Relaxed structures: DyPd2In

Films of DyPd2In with (110) faces were cut to different thicknesses. Each has the bulk's composition, and bare surfaces. The in-plane lattice was held at the bulk's, and all atoms relaxed.

DyPd2In (Fm-3m), spin-polarized, relaxed in GAM (VASP):
{"group": "Fm-3m", "cell": {"a": 6.949}, "sites": [["Dy", "4a", 0, 0, 0], ["In", "4b", 0, 0, 0.5], ["Pd", "8c", 0.25, 0.25, 0.25]]}

The (110) surface of DyPd2In (Fm-3m), 4.7 Å film, spin-polarized, relaxed in PBEsol (VASP):
8
Lattice="4.7324 0 0 0 6.6926 0 0 0 15.3661" pbc="T T F"
Dy 2.366 3.346 6.272
In 2.366 0 6.569
Pd 0 1.437 6.754
Pd 0 5.256 6.754
Pd 2.366 1.91 8.612
Pd 2.366 4.783 8.612
In 0 3.346 8.797
Dy 0 0 9.094

The (110) surface of DyPd2In (Fm-3m), 4.7 Å film, spin-polarized, relaxed in GAM (VASP):
8
Lattice="4.9146 0 0 0 6.9503 0 0 0 15.3661" pbc="T T F"
Dy 2.457 3.475 6.23
In 2.457 0 6.539
Pd 0 1.529 6.663
Pd 0 5.421 6.663
Pd 2.457 1.946 8.703
Pd 2.457 5.004 8.703
In 0 3.475 8.827
Dy 0 0 9.136
